Crystal record: La2GaSbTe6 (Cm)

La2GaSbTe6 was modelled from Bi2InSbTe6 (Cm; itself made from Bi2Te3 by substitution) by replacing Bi by La, then replacing In by Ga.

Method
r2SCAN+D3(BJ): meta-GGA DFT (our DFT code), gave the structure
HSE06+D3(BJ): hybrid DFT (our DFT code), relaxed for itself

Computing times, on virtual CPUs of a shared AMD EPYC server
Method | k-points | One run
r2SCAN+D3(BJ) (our DFT code) | 6×4×6 | 2.1 min on 2 CPUs
r2SCAN+D3(BJ)-ATM (our DFT code) | 6×4×6 | 96 s on 2 CPUs
LC-ωPBE (VASP) | 3×2×3 | not given
HSE06+D3(BJ) (our DFT code) | 4×2×4 | 1.7 min on 2 CPUs
One run is the wall time to compute the 10-atom cell from scratch, at fixed geometry with those k-points, plus any analysis of its bands, orbitals and charges, which differs between methods. Semilocal runs correct the energies, forces and stresses of HSE06+D3(BJ) (our DFT code) for a coarse k-mesh, and a single run's time leaves them out.

A machine-learned potential finds that this structure, once disturbed, distorts and gains at least 16 meV per atom. Spin-orbit coupling is left out of the properties listed below, though the crystal holds Sb and Te. HSE06+D3(BJ) (our DFT code): In tests on layered crystals, this functional made a layer's own lattice about 1% too small, and put the layers about 3% too close. The HSE06+D3(BJ) k-mesh is coarse, which can put its gap about 0.05 eV off. A review of the runs doubts the band gap and volume per atom from HSE06+D3(BJ) (our DFT code), as this method may have relaxed the cell to another structure than the given one.

Properties
Property | Method and value
Band gap (eV) | r2SCAN+D3(BJ) gives 0.26, HSE06+D3(BJ) gives 0.65
Formation energy (eV/atom) | r2SCAN+D3(BJ) gives −0.908, HSE06+D3(BJ) gives −0.873
Volume per atom (Å³) | r2SCAN+D3(BJ) gives 36.77, HSE06+D3(BJ) gives 33.75
Harmonic-mean electron mass (m_e) | HSE06+D3(BJ) gives 0.429

LC-ωPBE typically makes a semiconductor's gap 4.5 eV too wide. The hybrid LC-ωPBE in the program VASP disagrees on the band gap, giving 5.21 eV. The machine-learned potential MACE-MPA-0+D3(BJ) has no result, as it relaxes the crystal to another structure.

Stability
At 0 K, r2SCAN+D3(BJ) finds no imaginary vibration at the zone centre.

Structure
Monoclinic, Cm (No. 8), with a = 21.792 Å, b = 4.395 Å, c = 7.728 Å, β = 96.6°
Ga 2a (0.3514, 0, 0.813)
Sb 2a (0.6054, 0, 0.184)
Te 2a (0.1790, 0, 0.376), 2a (0.0089, 0, 0.996), 2a (0.3237, 0, 0.123), 2a (0.6791, 0, 0.901), 2a (0.5026, 0, 0.503), 2a (0.8317, 0, 0.623)
La 2a (0.9221, 0, 0.284), 2a (0.0961, 0, 0.697)